Relaxed structures: PtNb2S4Se2

Biaxial strain was applied to PtNb2S4Se2 in the (010) plane. Positive strain is tensile. Indices refer to the conventional cell of the ordered crystal (C2/m). The atoms and the rest of the lattice relaxed, so that the only stress is the imposed one.

PtNb2S4Se2 (C2/m), relaxed in rVV10:
{"group": "C2/m", "cell": {"a": 12.322, "b": 3.342, "c": 10.06, "beta": 114.68}, "sites": [["Nb", "4i", 0.1808, 0.5, 0.2924], ["Pt", "2a", 0, 0, 0], ["S", "4i", 0.1665, 0.5, 0.5475], ["S", "4i", 0.2107, 0, 0.1245], ["Se", "4i", 0.0008, 0, 0.2495]]}

PtNb2S4Se2 (C2/m), -2.4% biaxial strain in the (010) plane, relaxed in r2SCAN+D3(BJ):
{"group": "C2/m", "cell": {"a": 11.881, "b": 3.33, "c": 9.698, "beta": 115.0}, "sites": [["Nb", "4i", 0.1812, 0.5, 0.2905], ["Pt", "2a", 0, 0, 0], ["S", "4i", 0.1644, 0.5, 0.5463], ["S", "4i", 0.2141, 0, 0.1222], ["Se", "4i", 0.0001, 0, 0.2513]]}

PtNb2S4Se2 (C2/m), -2.4% biaxial strain in the (010) plane, relaxed in rVV10:
{"group": "C2/m", "cell": {"a": 12.026, "b": 3.369, "c": 9.818, "beta": 114.68}, "sites": [["Nb", "4i", 0.1811, 0.5, 0.2904], ["Pt", "2a", 0, 0, 0], ["S", "4i", 0.1641, 0.5, 0.5471], ["S", "4i", 0.2147, 0, 0.1221], ["Se", "4i", 0.0006, 0, 0.7469]]}

PtNb2S4Se2 (C2/m), -1.2% biaxial strain in the (010) plane, relaxed in r2SCAN+D3(BJ):
{"group": "C2/m", "cell": {"a": 12.027, "b": 3.318, "c": 9.817, "beta": 115.0}, "sites": [["Nb", "4i", 0.1811, 0.5, 0.2915], ["Pt", "2a", 0, 0, 0], ["S", "4i", 0.1657, 0.5, 0.5464], ["S", "4i", 0.212, 0, 0.1233], ["Se", "4i", 0.0008, 0, 0.2495]]}

PtNb2S4Se2 (C2/m), -1.2% biaxial strain in the (010) plane, relaxed in rVV10:
{"group": "C2/m", "cell": {"a": 12.174, "b": 3.355, "c": 9.939, "beta": 114.68}, "sites": [["Nb", "4i", 0.1809, 0.5, 0.2914], ["Pt", "2a", 0, 0, 0], ["S", "4i", 0.1653, 0.5, 0.5473], ["S", "4i", 0.2127, 0, 0.1233], ["Se", "4i", 0, 0, 0.2512]]}

PtNb2S4Se2 (C2/m), +1.2% biaxial strain in the (010) plane, relaxed in r2SCAN+D3(BJ):
{"group": "C2/m", "cell": {"a": 12.319, "b": 3.298, "c": 10.056, "beta": 115.0}, "sites": [["Nb", "4i", 0.1809, 0.5, 0.2934], ["Pt", "2a", 0, 0, 0], ["S", "4i", 0.1682, 0.5, 0.5469], ["S", "4i", 0.2079, 0, 0.1256], ["Se", "4i", 0.0024, 0, 0.246]]}

PtNb2S4Se2 (C2/m), +1.2% biaxial strain in the (010) plane, relaxed in rVV10:
{"group": "C2/m", "cell": {"a": 12.47, "b": 3.331, "c": 10.18, "beta": 114.68}, "sites": [["Nb", "4i", 0.1807, 0.5, 0.2933], ["Pt", "2a", 0, 0, 0], ["S", "4i", 0.1678, 0.5, 0.5479], ["S", "4i", 0.2087, 0, 0.1256], ["Se", "4i", 0.0015, 0, 0.2478]]}

PtNb2S4Se2 (C2/m), +2.4% biaxial strain in the (010) plane, relaxed in r2SCAN+D3(BJ):
{"group": "C2/m", "cell": {"a": 12.465, "b": 3.289, "c": 10.175, "beta": 115.0}, "sites": [["Nb", "4i", 0.1806, 0.5, 0.2943], ["Pt", "2a", 0, 0, 0], ["S", "4i", 0.1697, 0.5, 0.5473], ["S", "4i", 0.2058, 0, 0.1268], ["Se", "4i", 0.0031, 0, 0.2444]]}

PtNb2S4Se2 (C2/m), +2.4% biaxial strain in the (010) plane, relaxed in rVV10:
{"group": "C2/m", "cell": {"a": 12.618, "b": 3.321, "c": 10.301, "beta": 114.68}, "sites": [["Nb", "4i", 0.1806, 0.5, 0.2942], ["Pt", "2a", 0, 0, 0], ["S", "4i", 0.1692, 0.5, 0.5483], ["S", "4i", 0.2066, 0, 0.1267], ["Se", "4i", 0.0023, 0, 0.2462]]}

PtNb2S4Se2 (C2/m), +2.4% biaxial strain in the (010) plane, other dimensions held, relaxed in r2SCAN+D3(BJ):
{"group": "C2/m", "cell": {"a": 12.465, "b": 3.308, "c": 10.175, "beta": 115.0}, "sites": [["Nb", "4i", 0.1807, 0.5, 0.2943], ["Pt", "2a", 0, 0, 0], ["S", "4i", 0.1701, 0.5, 0.5475], ["S", "4i", 0.2057, 0, 0.1271], ["Se", "4i", 0.0034, 0, 0.2445]]}

PtNb2S4Se2 (C2/m), +2.4% biaxial strain in the (010) plane, other dimensions held, relaxed in rVV10:
{"group": "C2/m", "cell": {"a": 12.618, "b": 3.342, "c": 10.301, "beta": 114.68}, "sites": [["Nb", "4i", 0.1806, 0.5, 0.2943], ["Pt", "2a", 0, 0, 0], ["S", "4i", 0.1697, 0.5, 0.5484], ["S", "4i", 0.2065, 0, 0.1271], ["Se", "4i", 0.0027, 0, 0.2464]]}
